Relaxed structures: C2H8CdI2N4S2

In C2H8CdI2N4S2, every S atom was replaced by O, Se or Te. Each began in the structure of C2H8CdI2N4S2, and the atoms and the lattice relaxed within its symmetry.

C2H8CdI2N4S2 (P21/c), relaxed in HSE06+D3 (VASP):
{"group": "P2_1/c", "cell": {"a": 10.553, "b": 7.593, "c": 15.193, "beta": 91.17}, "sites": [["C", "4e", 0.1196, 0.5553, 0.8291], ["C", "4e", 0.2577, 0.139, 0.9049], ["Cd", "4e", 0.2151, 0.5085, 0.6141], ["H", "4e", 0.0501, 0.061, 0.6107], ["H", "4e", 0.0768, 0.6386, 0.9524], ["H", "4e", 0.1568, 0.0491, 0.7999], ["H", "4e", 0.2758, 0.6367, 0.8982], ["H", "4e", 0.3052, 0.5483, 0.7957], ["H", "4e", 0.3113, 0.1117, 0.7773], ["H", "4e", 0.3815, 0.2344, 0.9971], ["H", "4e", 0.4457, 0.1981, 0.895], ["I", "4e", 0.2756, 0.6381, 0.0847], ["I", "4e", 0.443, 0.1508, 0.1742], ["N", "4e", 0.0419, 0.5969, 0.8935], ["N", "4e", 0.2418, 0.5912, 0.8397], ["N", "4e", 0.2431, 0.0902, 0.822], ["N", "4e", 0.3685, 0.201, 0.9333], ["S", "4e", 0.0573, 0.0422, 0.2365], ["S", "4e", 0.1289, 0.1244, 0.972]]}

C2H8CdI2N4S2 (P21/c), relaxed in rVV10 (our DFT code):
{"group": "P2_1/c", "cell": {"a": 10.399, "b": 7.454, "c": 15.161, "beta": 91.53}, "sites": [["C", "4e", 0.1192, 0.5549, 0.8306], ["C", "4e", 0.2586, 0.1418, 0.9029], ["Cd", "4e", 0.2103, 0.5032, 0.6141], ["H", "4e", 0.0523, 0.0617, 0.6064], ["H", "4e", 0.0795, 0.6451, 0.9549], ["H", "4e", 0.1584, 0.0458, 0.7956], ["H", "4e", 0.2814, 0.6436, 0.8975], ["H", "4e", 0.3086, 0.5456, 0.795], ["H", "4e", 0.3176, 0.1103, 0.7753], ["H", "4e", 0.3828, 0.2424, 0.998], ["H", "4e", 0.4518, 0.2016, 0.8964], ["I", "4e", 0.2782, 0.6315, 0.0861], ["I", "4e", 0.4496, 0.1556, 0.1744], ["N", "4e", 0.0411, 0.6045, 0.8953], ["N", "4e", 0.2446, 0.5936, 0.8392], ["N", "4e", 0.2466, 0.0872, 0.8195], ["N", "4e", 0.371, 0.2076, 0.9333], ["S", "4e", 0.053, 0.0547, 0.2393], ["S", "4e", 0.1234, 0.1293, 0.9687]]}

C2H8CdI2N4S2 (P21/c), relaxed in r2SCAN+D3(BJ) (our DFT code):
{"group": "P2_1/c", "cell": {"a": 10.437, "b": 7.456, "c": 15.057, "beta": 91.28}, "sites": [["C", "4e", 0.1196, 0.555, 0.8298], ["C", "4e", 0.2579, 0.1407, 0.9033], ["Cd", "4e", 0.2109, 0.5015, 0.6142], ["H", "4e", 0.0503, 0.0613, 0.6075], ["H", "4e", 0.0793, 0.6449, 0.9538], ["H", "4e", 0.1587, 0.0442, 0.797], ["H", "4e", 0.2787, 0.6448, 0.8964], ["H", "4e", 0.3067, 0.5476, 0.7942], ["H", "4e", 0.3162, 0.1064, 0.7761], ["H", "4e", 0.3808, 0.2425, 0.997], ["H", "4e", 0.4483, 0.1999, 0.8952], ["I", "4e", 0.2754, 0.6376, 0.0863], ["I", "4e", 0.4461, 0.153, 0.1738], ["N", "4e", 0.042, 0.6026, 0.8947], ["N", "4e", 0.2432, 0.5943, 0.8384], ["N", "4e", 0.2458, 0.0853, 0.8202], ["N", "4e", 0.3691, 0.2065, 0.9327], ["S", "4e", 0.0551, 0.0529, 0.2386], ["S", "4e", 0.1251, 0.1287, 0.9698]]}

C2H8CdI2N4O2 (P21/c), relaxed in rVV10 (our DFT code):
{"group": "P2_1/c", "cell": {"a": 9.18, "b": 7.435, "c": 15.119, "beta": 92.31}, "sites": [["C", "4e", 0.0989, 0.6046, 0.8215], ["C", "4e", 0.2233, 0.1244, 0.9059], ["Cd", "4e", 0.1252, 0.0148, 0.1085], ["H", "4e", 0.06, 0.6823, 0.9479], ["H", "4e", 0.0844, 0.0951, 0.6104], ["H", "4e", 0.1385, 0.0243, 0.7889], ["H", "4e", 0.2853, 0.6879, 0.8902], ["H", "4e", 0.3114, 0.5786, 0.7892], ["H", "4e", 0.318, 0.0942, 0.787], ["H", "4e", 0.3444, 0.2459, 0.006], ["H", "4e", 0.4325, 0.2256, 0.9077], ["I", "4e", 0.2631, 0.671, 0.0798], ["I", "4e", 0.4063, 0.1635, 0.1709], ["N", "4e", 0.008, 0.6734, 0.8862], ["N", "4e", 0.233, 0.0554, 0.8243], ["N", "4e", 0.242, 0.6304, 0.8338], ["N", "4e", 0.3365, 0.222, 0.9395], ["O", "4e", 0.0428, 0.5239, 0.7547], ["O", "4e", 0.1086, 0.0976, 0.9515]]}

C2H8CdI2N4O2 (P21/c), relaxed in r2SCAN+D3(BJ) (our DFT code):
{"group": "P2_1/c", "cell": {"a": 9.114, "b": 7.564, "c": 14.934, "beta": 91.87}, "sites": [["C", "4e", 0.0975, 0.6128, 0.8202], ["C", "4e", 0.2236, 0.1177, 0.9058], ["Cd", "4e", 0.1231, 0.0096, 0.1081], ["H", "4e", 0.0552, 0.6893, 0.9464], ["H", "4e", 0.0885, 0.1104, 0.614], ["H", "4e", 0.1411, 0.0169, 0.7894], ["H", "4e", 0.2822, 0.693, 0.8898], ["H", "4e", 0.3101, 0.583, 0.7893], ["H", "4e", 0.3198, 0.0852, 0.7869], ["H", "4e", 0.3417, 0.2428, 0.0046], ["H", "4e", 0.4299, 0.2222, 0.9055], ["I", "4e", 0.2565, 0.6733, 0.0812], ["I", "4e", 0.3988, 0.1606, 0.1704], ["N", "4e", 0.0057, 0.6831, 0.884], ["N", "4e", 0.2349, 0.0477, 0.8245], ["N", "4e", 0.2404, 0.6346, 0.8338], ["N", "4e", 0.3347, 0.2165, 0.9382], ["O", "4e", 0.043, 0.5347, 0.7531], ["O", "4e", 0.1096, 0.0904, 0.9521]]}

C2H8CdI2N4Se2 (P21/c), relaxed in rVV10 (our DFT code):
{"group": "P2_1/c", "cell": {"a": 10.563, "b": 7.555, "c": 15.479, "beta": 92.19}, "sites": [["C", "4e", 0.1241, 0.553, 0.8378], ["C", "4e", 0.2701, 0.1425, 0.9023], ["Cd", "4e", 0.2175, 0.5119, 0.6177], ["H", "4e", 0.0454, 0.0696, 0.6028], ["H", "4e", 0.0864, 0.643, 0.9593], ["H", "4e", 0.1719, 0.0586, 0.7941], ["H", "4e", 0.2867, 0.6306, 0.9043], ["H", "4e", 0.3094, 0.5382, 0.8025], ["H", "4e", 0.3296, 0.1196, 0.7776], ["H", "4e", 0.3894, 0.2312, 0.0005], ["H", "4e", 0.4602, 0.2046, 0.9013], ["I", "4e", 0.2783, 0.6235, 0.091], ["I", "4e", 0.452, 0.1503, 0.1762], ["N", "4e", 0.0483, 0.6035, 0.9005], ["N", "4e", 0.2484, 0.5828, 0.8471], ["N", "4e", 0.2585, 0.0975, 0.8196], ["N", "4e", 0.3798, 0.2029, 0.9361], ["Se", "4e", 0.049, 0.0583, 0.2383], ["Se", "4e", 0.122, 0.1228, 0.9698]]}

C2H8CdI2N4Se2 (P21/c), relaxed in r2SCAN+D3(BJ) (our DFT code):
{"group": "P2_1/c", "cell": {"a": 10.614, "b": 7.542, "c": 15.377, "beta": 91.86}, "sites": [["C", "4e", 0.1241, 0.5542, 0.8362], ["C", "4e", 0.2681, 0.1416, 0.9027], ["Cd", "4e", 0.217, 0.5115, 0.617], ["H", "4e", 0.0434, 0.0681, 0.6043], ["H", "4e", 0.0858, 0.6428, 0.9575], ["H", "4e", 0.1711, 0.0569, 0.7955], ["H", "4e", 0.2831, 0.635, 0.9022], ["H", "4e", 0.3071, 0.5431, 0.8006], ["H", "4e", 0.3266, 0.1172, 0.7782], ["H", "4e", 0.3861, 0.2318, 0.9993], ["H", "4e", 0.4555, 0.2015, 0.9], ["I", "4e", 0.276, 0.6289, 0.0904], ["I", "4e", 0.4473, 0.1458, 0.1753], ["N", "4e", 0.0488, 0.6015, 0.8993], ["N", "4e", 0.2465, 0.5867, 0.8452], ["N", "4e", 0.2565, 0.0957, 0.8203], ["N", "4e", 0.3765, 0.2023, 0.9353], ["Se", "4e", 0.052, 0.0557, 0.2375], ["Se", "4e", 0.1238, 0.1225, 0.9706]]}

C2H8CdI2N4Te2 (P21/c), relaxed in rVV10 (our DFT code):
{"group": "P2_1/c", "cell": {"a": 10.673, "b": 7.864, "c": 16.198, "beta": 94.41}, "sites": [["C", "4e", 0.1306, 0.5649, 0.8442], ["C", "4e", 0.2894, 0.1712, 0.9083], ["Cd", "4e", 0.2379, 0.54, 0.6207], ["H", "4e", 0.0367, 0.0672, 0.6013], ["H", "4e", 0.0955, 0.6228, 0.9642], ["H", "4e", 0.1918, 0.1269, 0.7973], ["H", "4e", 0.2933, 0.6256, 0.9145], ["H", "4e", 0.3129, 0.5718, 0.8115], ["H", "4e", 0.3478, 0.1909, 0.7897], ["H", "4e", 0.4066, 0.2221, 0.0113], ["H", "4e", 0.4765, 0.2441, 0.9179], ["I", "4e", 0.2854, 0.6039, 0.0938], ["I", "4e", 0.4652, 0.1261, 0.1807], ["N", "4e", 0.0574, 0.5918, 0.906], ["N", "4e", 0.2541, 0.5921, 0.8571], ["N", "4e", 0.2765, 0.1615, 0.8265], ["N", "4e", 0.3978, 0.2169, 0.9481], ["Te", "4e", 0.0431, 0.0145, 0.2278], ["Te", "4e", 0.1267, 0.1206, 0.9756]]}

C2H8CdI2N4Te2 (P21/c), relaxed in r2SCAN+D3(BJ) (our DFT code):
{"group": "P2_1/c", "cell": {"a": 10.759, "b": 7.862, "c": 16.102, "beta": 93.05}, "sites": [["C", "4e", 0.1329, 0.5653, 0.8416], ["C", "4e", 0.2851, 0.1684, 0.9053], ["Cd", "4e", 0.2339, 0.5369, 0.6176], ["H", "4e", 0.0309, 0.0737, 0.6013], ["H", "4e", 0.0995, 0.6292, 0.9612], ["H", "4e", 0.1904, 0.1181, 0.7965], ["H", "4e", 0.2929, 0.6292, 0.9077], ["H", "4e", 0.3115, 0.5668, 0.8057], ["H", "4e", 0.3432, 0.1829, 0.7864], ["H", "4e", 0.3994, 0.2264, 0.0054], ["H", "4e", 0.4689, 0.2382, 0.9111], ["I", "4e", 0.2834, 0.6142, 0.0905], ["I", "4e", 0.4568, 0.1212, 0.1764], ["N", "4e", 0.0616, 0.596, 0.9043], ["N", "4e", 0.2542, 0.5919, 0.8518], ["N", "4e", 0.2733, 0.1533, 0.824], ["N", "4e", 0.3911, 0.2176, 0.9427], ["Te", "4e", 0.0469, 0.0199, 0.2292], ["Te", "4e", 0.1266, 0.1196, 0.9744]]}

C2H8CdI2N4Se2 (P21/c), held on the lattice of C2H8CdI2N4S2, relaxed in HSE06+D3 (VASP):
{"group": "P2_1/c", "cell": {"a": 10.528, "b": 7.606, "c": 15.257, "beta": 91.29}, "sites": [["C", "4e", 0.1238, 0.5547, 0.8379], ["C", "4e", 0.2687, 0.1439, 0.9018], ["Cd", "4e", 0.2209, 0.5193, 0.6169], ["H", "4e", 0.0463, 0.0726, 0.6031], ["H", "4e", 0.0831, 0.6421, 0.9602], ["H", "4e", 0.1707, 0.063, 0.7944], ["H", "4e", 0.2839, 0.6281, 0.9051], ["H", "4e", 0.3082, 0.5403, 0.8021], ["H", "4e", 0.3256, 0.1298, 0.7752], ["H", "4e", 0.3864, 0.2316, 0.9992], ["H", "4e", 0.4559, 0.2124, 0.8982], ["I", "4e", 0.2812, 0.626, 0.0904], ["I", "4e", 0.4491, 0.1443, 0.1737], ["N", "4e", 0.0475, 0.5992, 0.9018], ["N", "4e", 0.247, 0.5828, 0.8475], ["N", "4e", 0.2563, 0.1036, 0.8185], ["N", "4e", 0.3768, 0.2055, 0.9345], ["Se", "4e", 0.0515, 0.0471, 0.2372], ["Se", "4e", 0.1248, 0.1158, 0.9715]]}

C2H8CdI2N4Se2 (P21/c), held on the lattice of C2H8CdI2N4S2, relaxed in rVV10 (our DFT code):
{"group": "P2_1/c", "cell": {"a": 10.401, "b": 7.454, "c": 15.161, "beta": 91.52}, "sites": [["C", "4e", 0.1239, 0.5521, 0.8381], ["C", "4e", 0.27, 0.1418, 0.8963], ["Cd", "4e", 0.2158, 0.5029, 0.6158], ["H", "4e", 0.0473, 0.069, 0.5991], ["H", "4e", 0.086, 0.6522, 0.9607], ["H", "4e", 0.1729, 0.0407, 0.7893], ["H", "4e", 0.2887, 0.6418, 0.9015], ["H", "4e", 0.3116, 0.5382, 0.7998], ["H", "4e", 0.3323, 0.1045, 0.77], ["H", "4e", 0.3878, 0.247, 0.9936], ["H", "4e", 0.4621, 0.2102, 0.8935], ["I", "4e", 0.2794, 0.6282, 0.0902], ["I", "4e", 0.4546, 0.1588, 0.1719], ["N", "4e", 0.047, 0.6076, 0.9019], ["N", "4e", 0.2495, 0.5876, 0.8448], ["N", "4e", 0.2603, 0.0839, 0.8139], ["N", "4e", 0.3796, 0.211, 0.9288], ["Se", "4e", 0.0486, 0.0729, 0.2408], ["Se", "4e", 0.1189, 0.1268, 0.9656]]}

C2H8CdI2N4Se2 (P21/c), held on the lattice of C2H8CdI2N4S2, relaxed in r2SCAN+D3(BJ) (our DFT code):
{"group": "P2_1/c", "cell": {"a": 10.436, "b": 7.469, "c": 15.005, "beta": 91.15}, "sites": [["C", "4e", 0.1237, 0.5535, 0.8377], ["C", "4e", 0.268, 0.1406, 0.896], ["Cd", "4e", 0.2162, 0.5034, 0.6156], ["H", "4e", 0.0462, 0.0695, 0.5997], ["H", "4e", 0.0846, 0.6533, 0.9603], ["H", "4e", 0.1724, 0.0373, 0.79], ["H", "4e", 0.2849, 0.6458, 0.9008], ["H", "4e", 0.3095, 0.542, 0.7994], ["H", "4e", 0.3296, 0.1009, 0.7696], ["H", "4e", 0.3843, 0.2483, 0.9918], ["H", "4e", 0.4571, 0.209, 0.8911], ["I", "4e", 0.2787, 0.6337, 0.0909], ["I", "4e", 0.4506, 0.1558, 0.1706], ["N", "4e", 0.0471, 0.6061, 0.902], ["N", "4e", 0.2475, 0.5912, 0.8441], ["N", "4e", 0.2585, 0.0811, 0.8138], ["N", "4e", 0.3761, 0.2114, 0.9271], ["Se", "4e", 0.0515, 0.0697, 0.2407], ["Se", "4e", 0.1208, 0.125, 0.9663]]}
